Crystal record: WReO6 (P4/mbm)

WReO6 was built from WMoO6 (P4212; itself made from WO3 by substitution) by replacing Mo by Te, then replacing Te by Re.

How was it computed?
VASP relaxed the cell in PBEsol, with PBE PAW potentials (O, W_sv, Re), a 520 eV cutoff, Gaussian smearing of 0.1 eV. A copy was also relaxed with the machine-learned potential PET-OMAD-S.

Computing times, on virtual CPUs of a shared server
Method | k-points | One run
PBEsol (VASP) | 6×6×4 | 2.3 min on 6 CPUs
PET-OMAD-S | n/a | under 1 s on 1 CPU
One run is the wall time to compute the 16-atom cell from scratch, at fixed geometry with those k-points, plus any analysis of its bands, orbitals and charges, which differs between methods.

The density of states is a broadened average over interpolated bands, and can be 20% or more from the value at the Fermi level itself.

Where are the atoms?
data_WReO6
_symmetry_space_group_name_H-M 'P4/mbm'
_symmetry_Int_Tables_number 127
_cell_length_a 5.335
_cell_length_b 5.335
_cell_length_c 7.582
_cell_angle_alpha 90
_cell_angle_beta 90
_cell_angle_gamma 90
loop_
_atom_site_label
_atom_site_fract_x
_atom_site_fract_y
_atom_site_fract_z
O1 0.219 0.281 0.5
O2 0.2472 0.2528 0
O3 0 0 0.2477
Re1 0 0 0
W1 0 0 0.5

What is known of its stability?
At 0 K, PET-OMAD-S finds it unstable, with imaginary vibration in a supercell of 64 atoms (down to 32i cm⁻¹).

What does the calculation predict?
Property | Method and value
Formation energy (eV/atom) | PBEsol gives −1.921
Volume per atom (Å³) | PBEsol gives 13.49, PET-OMAD-S gives 13.35
Bulk modulus (GPa) | PET-OMAD-S gives 168
Density of states within 0.4 eV of E_F (states/eV per atom) | PBEsol gives 0.16

It has no band gap in PBEsol, and the states at the Fermi level are mainly Re d, O p and W d.